Relaxed structures: CrCoGe

In CrCoGe, every Co atom was replaced by Mn or Ni. Each began in the structure of CrCoGe, and the atoms and the lattice relaxed within its symmetry.

CrCoGe (P63/mmc), spin-polarized, relaxed in PBEsol (VASP):
{"group": "P6_3/mmc", "cell": {"a": 4.047, "c": 5.001}, "sites": [["Co", "2c", "1/3", "2/3", 0.25], ["Cr", "2a", 0, 0, 0], ["Ge", "2d", "1/3", "2/3", 0.75]]}

CrCoGe (P63/mmc), spin-polarized, relaxed in r2SCAN (GPAW) (doubtful):
{"group": "P6_3/mmc", "cell": {"a": 4.056, "c": 5.314}, "sites": [["Co", "2c", "1/3", "2/3", 0.25], ["Cr", "2a", 0, 0, 0], ["Ge", "2d", "1/3", "2/3", 0.75]]}

CrCoGe (P63/mmc), spin-polarized, relaxed in mBEEF (VASP) (doubtful):
{"group": "P6_3/mmc", "cell": {"a": 4.023, "c": 5.285}, "sites": [["Co", "2c", "1/3", "2/3", 0.25], ["Cr", "2a", 0, 0, 0], ["Ge", "2d", "1/3", "2/3", 0.75]]}

CrMnGe (P63/mmc), spin-polarized, relaxed in r2SCAN (GPAW) (doubtful):
{"group": "P6_3/mmc", "cell": {"a": 4.228, "c": 5.2}, "sites": [["Cr", "2a", 0, 0, 0], ["Ge", "2d", "1/3", "2/3", 0.75], ["Mn", "2c", "1/3", "2/3", 0.25]]}

CrNiGe (P63/mmc), spin-polarized, not the ground state, relaxed in r2SCAN (GPAW) (doubtful):
{"group": "P6_3/mmc", "cell": {"a": 4.045, "c": 5.522}, "sites": [["Cr", "2a", 0, 0, 0], ["Ge", "2d", "1/3", "2/3", 0.75], ["Ni", "2c", "1/3", "2/3", 0.25]]}

CrNiGe (P63/mmc), spin-polarized, not the ground state, relaxed in mBEEF (VASP) (doubtful):
{"group": "P6_3/mmc", "cell": {"a": 4.023, "c": 5.454}, "sites": [["Cr", "2a", 0, 0, 0], ["Ge", "2d", "1/3", "2/3", 0.75], ["Ni", "2c", "1/3", "2/3", 0.25]]}
